Monoclinic Hf3VSe6Te2 from first principles

The starting structure is that of HfSe2 (P-3m1), with 1/4 of the Se replaced by Te and 1/4 of the Hf replaced by V in one ordered arrangement.

How was it computed?
Our DFT code relaxed the cell in r2SCAN+D3(BJ), with our DFT code's soft PAW datasets, plane waves to 500 eV, Gaussian smearing of 0.1 eV. That geometry also served for the hybrid HSE06+D3(BJ) (our DFT code).

Computing times, on virtual CPUs of a shared AMD EPYC server
Method | k-points | One run
r2SCAN+D3(BJ) (our DFT code) | 5×4×5 | 1.7 min on 8 CPUs
r2SCAN+D3(BJ) (VASP) | 5×4×5 | not given
r2SCAN (our DFT code) | 5×4×5 | 4 min on 2 CPUs
TASK (VASP) | 5×4×5 | not given
HSE06+D3(BJ) (our DFT code) | 5×4×5 | 4.9 min on 16 CPUs
One run is the wall time to compute the 12-atom cell from scratch, at fixed geometry with those k-points, plus any analysis of its bands, orbitals and charges, which differs between methods.

r2SCAN+D3(BJ) tends to overstate a metal's moments. HSE06+D3(BJ) tends to make a metal's bands too wide and its moments too large, so a GGA is often nearer to measurement. Bulk Hf3VSe6Te2 was computed with parallel spins. At its relaxed geometry under rVV10, the lower of two antiparallel starts ends about 40 meV per magnetic atom higher, and no other order was tried.

Where are the atoms?
The crystal is monoclinic, Pm (No. 6), with a = 6.359 Å, b = 7.455 Å, c = 6.472 Å, β = 90.1°. Its sites are V 1b (0.002, 1/2, 0.498); Se 1a (0.755, 0, 0.837), 2c (0.235, 0.260, 0.661), 2c (0.762, 0.255, 0.336), 1b (0.242, 1/2, 0.174); Te 1a (0.293, 0, 0.169), 1b (0.714, 1/2, 0.819); Hf 2c (0.002, 0.254, 0.002), 1a (0.995, 0, 0.506).

What does the calculation predict?
Property | Method and value
Formation energy (eV/atom) | r2SCAN+D3(BJ) gives −1.200
Spin moment per atom (μB) | r2SCAN+D3(BJ) gives 0.11, HSE06+D3(BJ) gives 0.14
Volume per atom (Å³) | r2SCAN+D3(BJ) gives 25.57

It has no band gap in r2SCAN+D3(BJ), and the states at the Fermi level are mainly Se p and V d. It has none in HSE06+D3(BJ) either. Local-orbital PBEsol in the program CP2K has no result, as it didn't converge within the allowed steps. OFR2 in the program VASP has no result, as it failed a test of convergence.

What is known of its stability?
At 0 K, rVV10 in our DFT code finds no imaginary vibration at the zone centre.